Relaxed structures: Pt4Se7Te

In a sheet of Pt4Se7Te, one Se atom in 14 (site 4 of 7) was replaced by P, S or Bi. All runs used one cell of 24 atoms, in which the atoms and the in-plane lattice relaxed.

A sheet of Pt4Se7Te, relaxed in PBEsol (VASP):
24
Lattice="6.5182 3.7652 0 -6.5182 3.7652 0 0 0 20.5417" pbc="T T F"
Se -1.102 1.883 6.395
Se -4.332 3.765 6.403
Se 2.186 3.765 6.403
Se -1.102 5.648 6.395
Pt -3.259 1.883 7.688
Pt 3.259 1.883 7.688
Pt -0.003 3.765 7.661
Pt 6.515 3.765 7.661
Se 1.071 1.883 8.917
Se -2.162 3.765 8.935
Se 4.356 3.765 8.935
Se 1.071 5.648 8.917
Te -4.346 3.765 11.372
Te 2.173 3.765 11.372
Se -1.1 1.883 11.55
Se -1.1 5.648 11.55
Pt -3.236 1.883 12.806
Pt -0.036 3.765 12.795
Pt 6.483 3.765 12.795
Pt -3.236 5.648 12.806
Se 1.084 1.883 14.046
Se 1.084 5.648 14.046
Se -2.185 3.765 14.153
Se 4.333 3.765 14.153

P substituting for Se (site 4 of 7) in a sheet of Pt4Se7Te, 1 in 14, relaxed in PBEsol (VASP):
24
Lattice="6.5112 3.7566 0 -6.5112 3.7566 0 0 0 20.5417" pbc="T T F"
Se -1.054 1.878 6.534
Se 2.195 3.738 6.532
Se -4.316 3.775 6.532
Se -1.055 5.635 6.467
Pt 0.041 0.032 7.809
Pt -3.232 1.878 7.798
Pt 0.041 3.725 7.809
Pt -3.249 5.635 7.815
P 1.125 1.878 8.885
Se -2.138 3.757 9.043
Se 4.373 3.756 9.043
Se 1.094 5.635 9.02
Te 2.127 3.727 11.261
Te -4.384 3.786 11.261
Se -1.118 1.878 11.428
Se -1.126 5.635 11.453
Pt 3.254 1.878 12.711
Pt -0.067 3.754 12.691
Pt 6.444 3.759 12.691
Pt 3.248 5.635 12.677
Se 1.054 1.878 13.95
Se 1.066 5.635 13.937
Se -2.213 3.745 14.05
Se 4.298 3.768 14.05

S substituting for Se (site 4 of 7) in a sheet of Pt4Se7Te, 1 in 14, relaxed in PBEsol (VASP):
24
Lattice="6.4959 3.7514 0 -6.4959 3.7514 0 0 0 20.5417" pbc="T T F"
Se -1.093 1.876 6.395
Se -4.302 3.747 6.402
Se 2.194 3.755 6.402
Se -1.08 5.627 6.477
Pt 0.025 0.027 7.687
Pt -3.237 1.876 7.701
Pt 3.234 1.876 7.711
Pt 0.025 3.724 7.687
S 1.086 1.876 8.8
Se 1.085 5.627 8.946
Se -2.147 3.744 8.965
Se 4.349 3.759 8.965
Te 2.15 3.744 11.35
Te -4.346 3.758 11.35
Se -1.108 1.876 11.53
Se -1.108 5.627 11.538
Pt -3.241 1.876 12.786
Pt -0.049 3.75 12.786
Pt 6.447 3.753 12.786
Pt -3.236 5.627 12.8
Se 1.068 1.876 14.044
Se 1.072 5.627 14.041
Se -2.192 3.745 14.149
Se 4.303 3.758 14.149

Bi substituting for Se (site 4 of 7) in a sheet of Pt4Se7Te, 1 in 14, relaxed in PBEsol (VASP):
24
Lattice="6.5685 3.7922 0 -6.5685 3.7922 0 0 0 20.5417" pbc="T T F"
Se -1.148 5.688 6.149
Se -1.136 1.896 6.428
Se -4.433 3.808 6.432
Se 2.136 3.776 6.432
Pt -0.086 3.852 7.621
Pt -3.281 5.688 7.638
Pt -0.086 7.525 7.621
Pt 3.234 5.688 7.678
Se -2.224 3.818 8.874
Se 4.345 3.766 8.874
Se 1.017 5.688 8.865
Bi 1.013 1.896 9.105
Te -4.328 3.785 11.419
Te 2.24 3.8 11.419
Se -1.048 1.896 11.587
Se -1.058 5.688 11.572
Pt -3.204 1.896 12.845
Pt -6.552 3.787 12.816
Pt 0.016 3.797 12.816
Pt -3.207 5.688 12.82
Se 1.146 1.896 14.055
Se 1.133 5.688 14.06
Se -2.148 3.803 14.16
Se 4.42 3.781 14.16
